Relaxed structures: TiNbCoSi2

Hydrostatic pressure was applied to TiNbCoSi2. The atoms and the lattice relaxed at each pressure.

TiNbCoSi2 (I-4m2), spin-polarized, relaxed in r2SCAN:
{"group": "I-4m2", "cell": {"a": 3.726, "c": 10.989}, "sites": [["Co", "2d", 0, 0.5, 0.75], ["Nb", "2c", 0, 0.5, 0.25], ["Si", "4e", 0, 0, 0.3973], ["Ti", "2a", 0, 0, 0]]}

TiNbCoSi2 (I-4m2), spin-polarized, relaxed in PBEsol:
{"group": "I-4m2", "cell": {"a": 3.687, "c": 10.948}, "sites": [["Co", "2d", 0, 0.5, 0.75], ["Nb", "2c", 0, 0.5, 0.25], ["Si", "4e", 0, 0, 0.3973], ["Ti", "2a", 0, 0, 0]]}

TiNbCoSi2 (I-4m2), spin-polarized, relaxed in HSE06:
{"group": "I-4m2", "cell": {"a": 3.734, "c": 10.989}, "sites": [["Co", "2d", 0, 0.5, 0.75], ["Nb", "2c", 0, 0.5, 0.25], ["Si", "4e", 0, 0, 0.3977], ["Ti", "2a", 0, 0, 0]]}

TiNbCoSi2 (I-4m2), at 2.5 GPa, spin-polarized, relaxed in r2SCAN:
{"group": "I-4m2", "cell": {"a": 3.701, "c": 10.955}, "sites": [["Co", "2d", 0, 0.5, 0.75], ["Nb", "2c", 0, 0.5, 0.25], ["Si", "4e", 0, 0, 0.3976], ["Ti", "2a", 0, 0, 0]]}

TiNbCoSi2 (I-4m2), at 2.5 GPa, spin-polarized, relaxed in PBEsol:
{"group": "I-4m2", "cell": {"a": 3.665, "c": 10.914}, "sites": [["Co", "2d", 0, 0.5, 0.75], ["Nb", "2c", 0, 0.5, 0.25], ["Si", "4e", 0, 0, 0.3975], ["Ti", "2a", 0, 0, 0]]}

TiNbCoSi2 (I-4m2), at 5 GPa, spin-polarized, relaxed in r2SCAN:
{"group": "I-4m2", "cell": {"a": 3.679, "c": 10.922}, "sites": [["Co", "2d", 0, 0.5, 0.75], ["Nb", "2c", 0, 0.5, 0.25], ["Si", "4e", 0, 0, 0.3979], ["Ti", "2a", 0, 0, 0]]}

TiNbCoSi2 (I-4m2), at 5 GPa, spin-polarized, relaxed in PBEsol:
{"group": "I-4m2", "cell": {"a": 3.644, "c": 10.883}, "sites": [["Co", "2d", 0, 0.5, 0.75], ["Nb", "2c", 0, 0.5, 0.25], ["Si", "4e", 0, 0, 0.3978], ["Ti", "2a", 0, 0, 0]]}

TiNbCoSi2 (I-4m2), at 7.5 GPa, spin-polarized, relaxed in r2SCAN:
{"group": "I-4m2", "cell": {"a": 3.659, "c": 10.889}, "sites": [["Co", "2d", 0, 0.5, 0.75], ["Nb", "2c", 0, 0.5, 0.25], ["Si", "4e", 0, 0, 0.3981], ["Ti", "2a", 0, 0, 0]]}

TiNbCoSi2 (I-4m2), at 7.5 GPa, spin-polarized, relaxed in PBEsol:
{"group": "I-4m2", "cell": {"a": 3.624, "c": 10.857}, "sites": [["Co", "2d", 0, 0.5, 0.75], ["Nb", "2c", 0, 0.5, 0.25], ["Si", "4e", 0, 0, 0.3981], ["Ti", "2a", 0, 0, 0]]}

TiNbCoSi2 (I-4m2), at 7.5 GPa, spin-polarized, relaxed in HSE06:
{"group": "I-4m2", "cell": {"a": 3.671, "c": 10.868}, "sites": [["Co", "2d", 0, 0.5, 0.75], ["Nb", "2c", 0, 0.5, 0.25], ["Si", "4e", 0, 0, 0.3982], ["Ti", "2a", 0, 0, 0]]}
